Orthorhombic Ni3GeSi2 from first principles

The starting structure is that of NiSi (Pmmn), with 1/3 of the Si replaced by Ge in one ordered arrangement.

Method
Structure relaxed by PBE in the program Quantum ESPRESSO. Relaxed separately: the machine-learned potential MACE-MPA-0.

Computing times, on virtual CPUs of a shared server
Method | k-points | One run
PBE (Quantum ESPRESSO) | 10×4×7 | 3.2 min on 8 CPUs
MACE-MPA-0 | n/a | under 1 s on 1 CPU
One run is the wall time to compute the 12-atom cell from scratch, at fixed geometry with those k-points, plus any analysis of its bands, orbitals and charges, which differs between methods.

The density of states is a broadened average over interpolated bands, and can be 20% or more from the value at the Fermi level itself. The properties listed below are for a state with no moment on Ni.

Structure
The crystal is orthorhombic (Pmmn). Its primitive cell in extended XYZ format, in Å:
12
Lattice="3.1526 0 0 0 9.8431 0 0 0 4.7526" pbc="T T T"
Si 1.576 1.662 3.995
Si 0 3.26 0.758
Si 0 6.583 0.758
Si 1.576 8.181 3.995
Ni 0 0 3.144
Ni 1.576 1.709 1.634
Ni 0 3.213 3.119
Ni 1.576 4.922 1.609
Ni 0 6.63 3.119
Ni 1.576 8.134 1.634
Ge 0 0 0.774
Ge 1.576 4.922 3.978

Stability
At 0 K, PBE in the program VASP finds no imaginary vibration at the zone centre.

Properties
Property | PBE | MACE-MPA-0
Formation energy (eV/atom) | −0.342 | −0.352
Volume per atom (Å³) | 12.29 | 12.10
Bulk modulus (GPa) | n/a | 163
Density of states within 0.4 eV of E_F (states/eV per atom) | 0.31 | n/a
Shear modulus (GPa) | n/a | 62
Debye temperature from elasticity (K) | n/a | 435
Highest phonon at Γ (cm⁻¹) | n/a | 335

It has no band gap in PBE.